Relaxed structures: MgTe

Biaxial strain was applied to MgTe in the (0001) plane. Positive strain is tensile. The atoms and the rest of the lattice relaxed, so that the only stress is the imposed one.

MgTe (R-3m), -0.5% biaxial strain in the (0001) plane, relaxed in r2SCAN+D3(BJ) (VASP):
{"group": "R-3m", "cell": {"a": 4.594, "c": 21.375}, "sites": [["Mg", "6c", 0, 0, 0.1179], ["Te", "6c", 0, 0, 0.2529]]}

MgTe (R-3m), -0.5% biaxial strain in the (0001) plane, relaxed in rev-vdW-DF2 (Quantum ESPRESSO):
{"group": "R-3m", "cell": {"a": 4.623, "c": 21.358}, "sites": [["Mg", "6c", 0, 0, 0.1181], ["Te", "6c", 0, 0, 0.2542]]}

MgTe (R-3m), -0.5% biaxial strain in the (0001) plane, relaxed in HSE06+D3(BJ) (VASP):
{"group": "R-3m", "cell": {"a": 4.531, "c": 20.425}, "sites": [["Mg", "6c", 0, 0, 0.1169], ["Te", "6c", 0, 0, 0.2569]]}

MgTe (R-3m), -0.5% biaxial strain in the (0001) plane, relaxed in LDA (SIESTA):
{"group": "R-3m", "cell": {"a": 4.573, "c": 20.453}, "sites": [["Mg", "6c", 0, 0, 0.1171], ["Te", "6c", 0, 0, 0.258]]}

MgTe (R-3m), +0.5% biaxial strain in the (0001) plane, relaxed in r2SCAN+D3(BJ) (VASP):
{"group": "R-3m", "cell": {"a": 4.641, "c": 21.257}, "sites": [["Mg", "6c", 0, 0, 0.117], ["Te", "6c", 0, 0, 0.2525]]}

MgTe (R-3m), +0.5% biaxial strain in the (0001) plane, relaxed in rev-vdW-DF2 (Quantum ESPRESSO):
{"group": "R-3m", "cell": {"a": 4.67, "c": 21.248}, "sites": [["Mg", "6c", 0, 0, 0.1172], ["Te", "6c", 0, 0, 0.2538]]}

MgTe (R-3m), +0.5% biaxial strain in the (0001) plane, relaxed in HSE06+D3(BJ) (VASP):
{"group": "R-3m", "cell": {"a": 4.576, "c": 20.307}, "sites": [["Mg", "6c", 0, 0, 0.1159], ["Te", "6c", 0, 0, 0.2566]]}

MgTe (R-3m), +0.5% biaxial strain in the (0001) plane, relaxed in LDA (SIESTA):
{"group": "R-3m", "cell": {"a": 4.619, "c": 20.319}, "sites": [["Mg", "6c", 0, 0, 0.1162], ["Te", "6c", 0, 0, 0.2577]]}

MgTe (R-3m), +1% biaxial strain in the (0001) plane, relaxed in r2SCAN+D3(BJ) (VASP):
{"group": "R-3m", "cell": {"a": 4.664, "c": 21.204}, "sites": [["Mg", "6c", 0, 0, 0.1166], ["Te", "6c", 0, 0, 0.2523]]}

MgTe (R-3m), +1% biaxial strain in the (0001) plane, relaxed in rev-vdW-DF2 (Quantum ESPRESSO):
{"group": "R-3m", "cell": {"a": 4.693, "c": 21.191}, "sites": [["Mg", "6c", 0, 0, 0.1168], ["Te", "6c", 0, 0, 0.2536]]}

MgTe (R-3m), +1% biaxial strain in the (0001) plane, relaxed in r2SCAN+D4 (VASP):
{"group": "R-3m", "cell": {"a": 4.677, "c": 21.475}, "sites": [["Mg", "6c", 0, 0, 0.117], ["Te", "6c", 0, 0, 0.2512]]}

MgTe (R-3m), +1% biaxial strain in the (0001) plane, relaxed in HSE06+D3(BJ) (VASP):
{"group": "R-3m", "cell": {"a": 4.599, "c": 20.252}, "sites": [["Mg", "6c", 0, 0, 0.1154], ["Te", "6c", 0, 0, 0.2563]]}

MgTe (R-3m), +1% biaxial strain in the (0001) plane, relaxed in LDA (SIESTA):
{"group": "R-3m", "cell": {"a": 4.642, "c": 20.255}, "sites": [["Mg", "6c", 0, 0, 0.1157], ["Te", "6c", 0, 0, 0.2575]]}

MgTe (R-3m), +1% biaxial strain in the (0001) plane, other dimensions held, relaxed in r2SCAN+D3(BJ) (VASP):
{"group": "R-3m", "cell": {"a": 4.664, "c": 21.314}, "sites": [["Mg", "6c", 0, 0, 0.1169], ["Te", "6c", 0, 0, 0.2519]]}

MgTe (R-3m), +1% biaxial strain in the (0001) plane, other dimensions held, relaxed in rev-vdW-DF2 (Quantum ESPRESSO):
{"group": "R-3m", "cell": {"a": 4.693, "c": 21.301}, "sites": [["Mg", "6c", 0, 0, 0.1171], ["Te", "6c", 0, 0, 0.2532]]}

MgTe (R-3m), +1% biaxial strain in the (0001) plane, other dimensions held, relaxed in HSE06+D3(BJ) (VASP):
{"group": "R-3m", "cell": {"a": 4.599, "c": 20.366}, "sites": [["Mg", "6c", 0, 0, 0.1157], ["Te", "6c", 0, 0, 0.256]]}

MgTe (R-3m), +1% biaxial strain in the (0001) plane, other dimensions held, relaxed in LDA (SIESTA):
{"group": "R-3m", "cell": {"a": 4.642, "c": 20.388}, "sites": [["Mg", "6c", 0, 0, 0.116], ["Te", "6c", 0, 0, 0.257]]}
